Relaxed structures: Mg3Y3Rh2Zn

Films of Mg3Y3Rh2Zn with (10-10) faces were cut to different thicknesses. Each has the bulk's composition, and bare surfaces. Indices refer to the conventional cell of the ordered crystal (P-62m). The in-plane lattice was held at the bulk's, and all atoms relaxed.

Mg3Y3Rh2Zn (P-62m), relaxed in PBEsol:
{"group": "P-62m", "cell": {"a": 7.403, "c": 3.897}, "sites": [["Mg", "3g", 0, 0.7471, 0.5], ["Rh", "2d", "1/3", "2/3", 0.5], ["Y", "3f", 0, 0.4177, 0], ["Zn", "1a", 0, 0, 0]]}

Mg3Y3Rh2Zn (P-62m), relaxed in r2SCAN+D3(BJ):
{"group": "P-62m", "cell": {"a": 7.407, "c": 3.925}, "sites": [["Mg", "3g", 0, 0.7492, 0.5], ["Rh", "2d", "1/3", "2/3", 0.5], ["Y", "3f", 0, 0.4185, 0], ["Zn", "1a", 0, 0, 0]]}

The (10-10) surface of Mg3Y3Rh2Zn (P-62m), 6.4 Å film, relaxed in r2SCAN:
9
Lattice="7.455 0 0 0 3.9502 0 0 0 18.3559" pbc="T T F"
Y 5.652 0 6.59
Rh 7.327 1.975 7.242
Mg 2.666 1.975 7.288
Y 0.575 0 9.178
Zn 3.642 0 9.178
Mg 5.493 1.975 9.178
Mg 2.666 1.975 11.068
Rh 7.327 1.975 11.114
Y 5.652 0 11.766

The (10-10) surface of Mg3Y3Rh2Zn (P-62m), 6.4 Å film, relaxed in PBEsol:
9
Lattice="7.4031 0 0 0 3.8969 0 0 0 18.3559" pbc="T T F"
Y 5.606 0 6.611
Rh 7.285 1.948 7.243
Mg 2.639 1.948 7.27
Y 0.573 0 9.178
Zn 3.618 0 9.178
Mg 5.466 1.948 9.178
Mg 2.639 1.948 11.086
Rh 7.285 1.948 11.113
Y 5.606 0 11.745

The (10-10) surface of Mg3Y3Rh2Zn (P-62m), 6.4 Å film, relaxed in r2SCAN+D3(BJ):
9
Lattice="7.4087 0 0 0 3.9232 0 0 0 18.3559" pbc="T T F"
Y 5.603 0 6.588
Rh 7.288 1.962 7.234
Mg 2.657 1.962 7.29
Y 0.572 0 9.178
Zn 3.619 0 9.178
Mg 5.46 1.962 9.178
Mg 2.657 1.962 11.066
Rh 7.288 1.962 11.122
Y 5.603 0 11.768

The (10-10) surface of Mg3Y3Rh2Zn (P-62m), 12.8 Å film, relaxed in r2SCAN:
18
Lattice="7.455 0 0 0 3.9502 0 0 0 24.7673" pbc="T T F"
Y 5.774 0 6.575
Mg 2.653 1.975 7.205
Rh 7.389 1.975 7.329
Zn 3.669 0 8.903
Mg 5.519 1.975 9.187
Y 0.564 0 9.279
Mg 2.764 1.975 10.704
Rh 7.436 1.975 11.389
Y 5.233 0 11.835
Y 1.505 0 12.932
Rh 3.708 1.975 13.378
Mg 6.492 1.975 14.063
Y 4.292 0 15.489
Mg 1.792 1.975 15.58
Zn 7.397 0 15.865
Rh 3.662 1.975 17.438
Mg 6.381 1.975 17.563
Y 2.047 0 18.192

The (10-10) surface of Mg3Y3Rh2Zn (P-62m), 12.8 Å film, relaxed in PBEsol:
18
Lattice="7.4031 0 0 0 3.8969 0 0 0 24.7673" pbc="T T F"
Y 5.712 0 6.627
Mg 2.629 1.948 7.205
Rh 7.339 1.948 7.355
Zn 3.643 0 8.926
Mg 5.494 1.948 9.226
Y 0.566 0 9.296
Mg 2.745 1.948 10.726
Rh 7.387 1.948 11.394
Y 5.2 0 11.841
Y 1.498 0 12.927
Rh 3.686 1.948 13.374
Mg 6.447 1.948 14.042
Y 4.268 0 15.471
Mg 1.793 1.948 15.541
Zn 7.345 0 15.842
Rh 3.638 1.948 17.413
Mg 6.33 1.948 17.562
Y 2.011 0 18.141

The (10-10) surface of Mg3Y3Rh2Zn (P-62m), 12.8 Å film, relaxed in r2SCAN+D3(BJ):
18
Lattice="7.4087 0 0 0 3.9232 0 0 0 24.7673" pbc="T T F"
Y 5.716 0 6.584
Mg 2.653 1.962 7.215
Rh 7.348 1.962 7.33
Zn 3.647 0 8.932
Mg 5.487 1.962 9.197
Y 0.563 0 9.282
Mg 2.747 1.962 10.712
Rh 7.386 1.962 11.392
Y 5.2 0 11.835
Y 1.496 0 12.932
Rh 3.682 1.962 13.375
Mg 6.451 1.962 14.055
Y 4.268 0 15.485
Mg 1.782 1.962 15.57
Zn 7.351 0 15.835
Rh 3.644 1.962 17.438
Mg 6.357 1.962 17.552
Y 2.012 0 18.183

The (10-10) surface of Mg3Y3Rh2Zn (P-62m), 19.2 Å film, relaxed in r2SCAN:
27
Lattice="7.455 0 0 0 3.9502 0 0 0 31.1787" pbc="T T F"
Y 5.778 0 6.559
Mg 2.658 1.975 7.181
Rh 7.395 1.975 7.308
Zn 3.682 0 8.876
Mg 5.527 1.975 9.171
Y 0.577 0 9.251
Mg 2.791 1.975 10.671
Rh 0.004 1.975 11.324
Y 5.24 0 11.822
Y 1.551 0 12.889
Rh 3.705 1.975 13.378
Mg 6.481 1.975 13.965
Y 4.301 0 15.589
Zn 7.433 0 15.589
Mg 1.858 1.975 15.589
Mg 6.481 1.975 17.214
Rh 3.705 1.975 17.8
Y 1.551 0 18.289
Y 5.24 0 19.357
Rh 0.004 1.975 19.855
Mg 2.791 1.975 20.508
Y 0.577 0 21.927
Mg 5.527 1.975 22.007
Zn 3.682 0 22.303
Rh 7.395 1.975 23.871
Mg 2.658 1.975 23.998
Y 5.778 0 24.62

The (10-10) surface of Mg3Y3Rh2Zn (P-62m), 19.2 Å film, relaxed in PBEsol:
27
Lattice="7.4031 0 0 0 3.8969 0 0 0 31.1787" pbc="T T F"
Y 5.714 0 6.631
Mg 2.632 1.948 7.203
Rh 7.343 1.948 7.353
Zn 3.654 0 8.919
Mg 5.502 1.948 9.232
Y 0.579 0 9.29
Mg 2.771 1.948 10.72
Rh 0.008 1.948 11.355
Y 5.208 0 11.85
Y 1.536 0 12.914
Rh 3.677 1.948 13.399
Mg 6.432 1.948 13.971
Y 4.282 0 15.589
Zn 7.385 0 15.589
Mg 1.86 1.948 15.589
Mg 6.432 1.948 17.208
Rh 3.677 1.948 17.779
Y 1.536 0 18.265
Y 5.208 0 19.329
Rh 0.008 1.948 19.823
Mg 2.771 1.948 20.458
Y 0.579 0 21.889
Mg 5.502 1.948 21.947
Zn 3.654 0 22.259
Rh 7.343 1.948 23.826
Mg 2.632 1.948 23.975
Y 5.714 0 24.548

The (10-10) surface of Mg3Y3Rh2Zn (P-62m), 19.2 Å film, relaxed in r2SCAN+D3(BJ):
27
Lattice="7.4087 0 0 0 3.9232 0 0 0 31.1787" pbc="T T F"
Y 5.724 0 6.589
Mg 2.658 1.962 7.215
Rh 7.356 1.962 7.331
Zn 3.66 0 8.925
Mg 5.496 1.962 9.202
Y 0.578 0 9.276
Mg 2.775 1.962 10.701
Rh 0.001 1.962 11.349
Y 5.209 0 11.841
Y 1.537 0 12.907
Rh 3.678 1.962 13.396
Mg 6.44 1.962 13.978
Y 4.273 0 15.589
Zn 7.384 0 15.589
Mg 1.84 1.962 15.589
Mg 6.44 1.962 17.201
Rh 3.678 1.962 17.783
Y 1.537 0 18.271
Y 5.209 0 19.338
Rh 0.001 1.962 19.83
Mg 2.775 1.962 20.478
Y 0.578 0 21.903
Mg 5.496 1.962 21.976
Zn 3.66 0 22.254
Rh 7.356 1.962 23.848
Mg 2.658 1.962 23.964
Y 5.724 0 24.589
